Crystal record: TaNbW2CN3 (P4mm)

TaNbW2CN3 was built from TaNb3CN3 (P4mm; itself made from NbN by substitution) by replacing 66.7% of the Nb by W in an ordered pattern.

We optimised the atoms and lattice with plane-wave LDA in VASP, keeping the symmetry. For comparison we relaxed it with the machine-learned potential PET-OMat-S.

Computing times, on virtual CPUs of a shared server
Method | k-points | One run
LDA (VASP) | 13×13×4 | 2.4 min on 1 CPU
r2SCAN (VASP) | 13×13×4 | 2.9 min on 2 CPUs
PET-OMat-S | n/a | 1 s on 1 CPU
One run is the wall time to compute the 8-atom cell from scratch, at fixed geometry with those k-points, plus any analysis of its bands, orbitals and charges, which differs between methods.

The density of states is a broadened average over interpolated bands, and can be 20% or more from the value at the Fermi level itself. The formation energy's elemental references include diamond-cubic C.

The crystal is tetragonal (P4mm). Its primitive cell in POSCAR format:
TaNbW2CN3
1.0
3.0073 0 0
0 3.0073 0
0 0 9.0557
C N Nb W Ta
1 3 1 2 1
Direct
0 0 0.5174
0 0 0.0286
0.5 0.5 0.7326
0.5 0.5 0.2349
0 0 0.7604
0.5 0.5 0.4841
0.5 0.5 0.974
0 0 0.268

Property | LDA | PET-OMat-S
Formation energy (eV/atom) | −0.730 | −0.448
Volume per atom (Å³) | 10.24 | 10.66
Bulk modulus (GPa) | n/a | 331
Density of states at E_F (states/eV per atom) | 0.36 | n/a

It has no band gap in LDA.

At 0 K, PET-OMat-S finds it unstable, with imaginary vibration in a supercell of 32 atoms (down to 85i cm⁻¹).